Computed properties of Ti2TaC2Si (P63mc)

This crystal was built from Ti2MoC2Si (P63mc; itself made from Ti3C2Si by substitution) by replacing Mo by Ta.

VASP relaxed the cell in PBE, with PBE PAW potentials (C, Si, Ti_sv, Ta_pv), a 520 eV cutoff, Gaussian smearing of 0.1 eV. A copy was also relaxed with the machine-learned potential PET-MAD-S 1.6.

Computing times, on virtual CPUs of a shared server
Method | k-points | One run
PBE (VASP) | 11×11×2 | 2 min on 6 CPUs
LAK (VASP) | 11×11×2 | 7.4 min on 6 CPUs
PET-MAD-S 1.6 | n/a | under 1 s on 1 CPU
One run is the wall time to compute the 12-atom cell from scratch, at fixed geometry with those k-points, plus any analysis of its bands, orbitals and charges, which differs between methods.

The density of states is a broadened average over interpolated bands, and can be 20% or more from the value at the Fermi level itself. The formation energy's elemental references include diamond-cubic C.

Hexagonal, P63mc (No. 186), with a = 3.093 Å, c = 17.840 Å
C 2b (1/3, 2/3, 0.4306), 2b (1/3, 2/3, 0.0731)
Si 2a (0, 0, 0.2473)
Ti 2b (2/3, 1/3, 0.1361), 2a (0, 0, 0.0012)
Ta 2b (2/3, 1/3, 0.3618)

At 0 K, PET-MAD-S 1.6 finds it unstable, with imaginary vibration in a supercell of 48 atoms (down to 68i cm⁻¹).

Property | PBE | PET-MAD-S 1.6
Formation energy (eV/atom) | −0.792 | −0.886
Volume per atom (Å³) | 12.32 | 12.31
Bulk modulus (GPa) | n/a | 185
Density of states within 0.4 eV of E_F (states/eV per atom) | 0.31 | n/a

It has no band gap in PBE, and the states at the Fermi level are mainly Ti d and Ta d.